Relaxed structures: Sc5Pd2Au

One point defect at a time was put into Sc5Pd2Au: Sc vacancy (12-fold site); Pd-on-Sc antisite (12-fold site); Sc-on-Au antisite. The perfect cell has 32 atoms. Its lattice was held, and the atoms relaxed.

Sc5Pd2Au (I4/mcm), relaxed in r2SCAN:
{"group": "I4/mcm", "cell": {"a": 7.258, "c": 12.277}, "sites": [["Au", "4a", 0, 0, 0.25], ["Pd", "8h", 0.1371, 0.3629, 0], ["Sc", "4c", 0, 0, 0], ["Sc", "16l", 0.158, 0.342, 0.352]]}

Sc5Pd2Au (I4/mcm), relaxed in PBEsol:
{"group": "I4/mcm", "cell": {"a": 7.235, "c": 12.026}, "sites": [["Au", "4a", 0, 0, 0.25], ["Pd", "8h", 0.1363, 0.3637, 0], ["Sc", "4c", 0, 0, 0], ["Sc", "16l", 0.1583, 0.3417, 0.3526]]}

A neutral Sc vacancy (12-fold site) in Sc5Pd2Au (I4/mcm), 32-atom cell, relaxed in r2SCAN:
31
Lattice="-7.2578 0 0 0 -7.2578 0 0 0 12.2769" pbc="T T T"
Pd -2.611 -6.24 0.038
Pd -6.226 -4.558 0.078
Sc -3.662 -3.537 0.128
Pd -0.929 -2.597 0.078
Sc -7.166 -0.033 0.128
Sc -4.713 -6.072 1.821
Sc -1.117 -4.746 1.787
Sc -2.443 -1.084 1.821
Au -0.052 -7.151 3.076
Au -3.522 -3.68 3.076
Sc -4.944 -1.315 3.987
Sc -2.547 -6.176 4.317
Sc -6.061 -4.81 4.348
Sc -1.182 -2.432 4.348
Pd -4.658 -6.34 6.089
Pd -0.994 -4.623 6.052
Sc -3.672 -3.631 6.122
Pd -6.253 -2.625 6.099
Pd -2.711 -1.029 6.089
Sc -0.002 -0.043 6.122
Sc -2.462 -6.091 7.91
Sc -6.135 -4.83 7.916
Sc -1.201 -2.506 7.916
Sc -4.779 -1.15 7.973
Au -3.642 -3.609 9.223
Au -7.238 -0.013 9.223
Sc -6.117 -2.488 10.438
Sc -4.783 -6.047 10.529
Sc -1.156 -4.785 10.536
Sc -2.418 -1.154 10.529
Pd -4.619 -0.99 12.269

A neutral Sc vacancy (12-fold site) in Sc5Pd2Au (I4/mcm), 32-atom cell, relaxed in PBEsol:
31
Lattice="-7.2347 0 0 0 -7.2347 0 0 0 12.026" pbc="T T T"
Pd -2.607 -6.224 0.029
Pd -6.206 -4.534 0.089
Sc -3.647 -3.528 0.114
Pd -0.917 -2.588 0.089
Sc -7.145 -0.03 0.114
Sc -4.702 -6.058 1.773
Sc -1.121 -4.739 1.76
Sc -2.44 -1.085 1.773
Au -0.049 -7.127 3.018
Au -3.51 -3.666 3.018
Sc -4.925 -1.307 3.934
Sc -2.539 -6.156 4.234
Sc -6.036 -4.781 4.253
Sc -1.163 -2.419 4.253
Pd -0.989 -4.606 5.922
Pd -4.643 -6.326 5.96
Sc -3.652 -3.625 6.003
Pd -6.241 -2.624 5.982
Pd -2.709 -1.026 5.96
Sc -0.007 -0.035 6.003
Sc -2.463 -6.081 7.744
Sc -6.119 -4.814 7.746
Sc -1.197 -2.502 7.746
Sc -4.768 -1.151 7.798
Au -3.629 -3.603 9.038
Au -7.221 -0.012 9.038
Sc -6.1 -2.482 10.23
Sc -4.77 -6.024 10.314
Sc -1.14 -4.757 10.326
Sc -2.407 -1.152 10.314
Pd -4.603 -0.986 12.014

A neutral Pd-on-Sc antisite (12-fold site) in Sc5Pd2Au (I4/mcm), 32-atom cell, relaxed in r2SCAN:
32
Lattice="-7.2578 0 0 0 -7.2578 0 0 0 12.2769" pbc="T T T"
Pd -2.614 -6.243 0.101
Sc -3.718 -3.556 0.137
Pd -4.648 -1.019 0.088
Sc -7.185 -0.089 0.137
Sc -4.756 -6.067 1.827
Sc -1.03 -4.659 1.807
Sc -2.438 -1.127 1.827
Pd -6.314 -2.685 2.127
Au -0.041 -7.144 3.063
Au -3.515 -3.669 3.063
Sc -4.941 -1.312 4.024
Sc -2.51 -6.139 4.277
Sc -6.045 -4.675 4.281
Sc -1.046 -2.416 4.281
Pd -4.643 -6.304 6.039
Pd -2.675 -1.014 6.039
Sc -7.257 -7.236 6.119
Pd -0.964 -4.593 6.088
Sc -3.607 -3.628 6.119
Pd -6.225 -2.596 6.211
Sc -2.48 -6.109 7.892
Sc -6.094 -4.825 7.931
Sc -1.196 -2.465 7.931
Sc -4.74 -1.112 7.938
Au -3.661 -3.622 9.184
Au -7.251 -0.032 9.184
Sc -6.103 -2.474 10.408
Sc -4.756 -6.108 10.527
Sc -1.187 -4.816 10.51
Sc -2.48 -1.127 10.527
Pd -6.268 -4.623 12.232
Pd -0.994 -2.639 12.232

A neutral Pd-on-Sc antisite (12-fold site) in Sc5Pd2Au (I4/mcm), 32-atom cell, relaxed in PBEsol:
32
Lattice="-7.2347 0 0 0 -7.2347 0 0 0 12.026" pbc="T T T"
Pd -2.612 -6.229 0.118
Sc -3.709 -3.554 0.119
Pd -4.63 -1.013 0.108
Sc -7.172 -0.091 0.119
Sc -4.761 -6.048 1.783
Sc -1.022 -4.639 1.772
Sc -2.431 -1.144 1.783
Pd -6.27 -2.653 2.046
Au -0.032 -7.137 3.002
Au -3.52 -3.65 3.002
Sc -4.923 -1.305 3.976
Sc -2.485 -6.103 4.186
Sc -6.026 -4.642 4.199
Sc -1.025 -2.409 4.199
Pd -4.623 -6.282 5.899
Pd -2.664 -1.005 5.899
Sc -7.231 -7.208 6.001
Pd -0.96 -4.578 5.978
Sc -3.59 -3.614 6.001
Pd -6.217 -2.599 6.103
Sc -2.48 -6.098 7.721
Sc -6.071 -4.815 7.771
Sc -1.198 -2.453 7.771
Sc -4.723 -1.105 7.763
Au -3.651 -3.614 9.007
Au -7.232 -0.034 9.007
Sc -6.078 -2.461 10.204
Sc -4.734 -6.1 10.316
Sc -1.19 -4.807 10.294
Sc -2.483 -1.117 10.316
Pd -6.256 -4.61 11.964
Pd -0.993 -2.639 11.964

A neutral Sc-on-Au antisite in Sc5Pd2Au (I4/mcm), 32-atom cell, relaxed in r2SCAN:
{"group": "P422", "cell": {"a": 7.258, "c": 12.277}, "sites": [["Au", "1b", 0, 0, 0.5], ["Au", "1c", 0.5, 0.5, 0], ["Au", "1d", 0.5, 0.5, 0.5], ["Pd", "8p", 0.1327, 0.357, 0.7494], ["Sc", "1a", 0, 0, 0], ["Sc", "2g", 0, 0, 0.2602], ["Sc", "2h", 0.5, 0.5, 0.2678], ["Sc", "8p", 0.1578, 0.3466, 0.4004], ["Sc", "8p", 0.1754, 0.3578, 0.107]]}

A neutral Sc-on-Au antisite in Sc5Pd2Au (I4/mcm), 32-atom cell, relaxed in PBEsol:
{"group": "P422", "cell": {"a": 7.235, "c": 12.026}, "sites": [["Au", "1b", 0, 0, 0.5], ["Au", "1c", 0.5, 0.5, 0], ["Au", "1d", 0.5, 0.5, 0.5], ["Pd", "8p", 0.132, 0.3578, 0.7495], ["Sc", "1a", 0, 0, 0], ["Sc", "2g", 0, 0, 0.2598], ["Sc", "2h", 0.5, 0.5, 0.2646], ["Sc", "8p", 0.1585, 0.3461, 0.3994], ["Sc", "8p", 0.1743, 0.3566, 0.1068]]}
